Monoclinic Rb2O6IBr from first principles

This crystal was built from Cs2O6IBr (Cm; itself made from CsO3Br by substitution) by replacing Cs by Rb.

Method
We optimised the atoms and lattice with plane-wave PBEsol in VASP, keeping the symmetry. We then ran G0W0@PBE (VASP) on the result. For comparison we relaxed it with the machine-learned potential MACE-MPA-0.

Computing times, on virtual CPUs of a shared server
Method | k-points | One run
PBEsol (VASP) | 5×5×3 | not given
LAK (VASP) | 5×5×3 | not given
HSE06@PBE (GPAW) | 3×3×2 | 2.5 min on 2 CPUs
G0W0@PBE (VASP) | 3×3×1 | not given
MACE-MPA-0 | n/a | under 1 s on 1 CPU
One run is the wall time to compute the 10-atom cell from scratch, at fixed geometry with those k-points, plus any analysis of its bands, orbitals and charges, which differs between methods.

The G0W0@PBE k-mesh misses a band edge, which was reached by a step of 0.87 eV along the PBEsol bands. Spin-orbit coupling is left out of the properties listed below, though the crystal holds I. The formation energy's elemental references include the Br2 molecule and the I2 molecule.

Structure
The crystal is monoclinic (Cm). Its primitive cell in extended XYZ format, in Å:
10
Lattice="0.0868 -4.4515 -0.0238 4.4523 -0.0241 -0.0238 -0.1821 0.1796 8.9673" pbc="T T T"
O 0.268 -2.226 6.567
O 2.234 -2.203 8.562
O 2.229 -0.236 6.567
O 0.45 -2.305 2.12
O 2.308 -2.276 4.007
O 2.311 -0.418 2.12
Br 2.098 -2.069 2.338
I 2.09 -2.061 6.752
Rb 0.01 -0.01 0.036
Rb 4.442 -4.38 4.406

Properties
Property | PBEsol | G0W0@PBE | MACE-MPA-0
Band gap (eV) | 2.74 | 4.75 | n/a
Formation energy (eV/atom) | −0.941 | n/a | −1.001
Volume per atom (Å³) | 17.77 | n/a | 20.36
Mean static permittivity | 7.5 | n/a | n/a

In PBEsol the gap is direct; the valence edge is mainly O p and I p; the conduction edge is mainly I p and O p. In GPAW, PBEsol gives a band gap of 2.38 eV and a formation energy of −0.800 eV/atom.

Stability
At 0 K, PBEsol finds no imaginary vibration at the zone centre.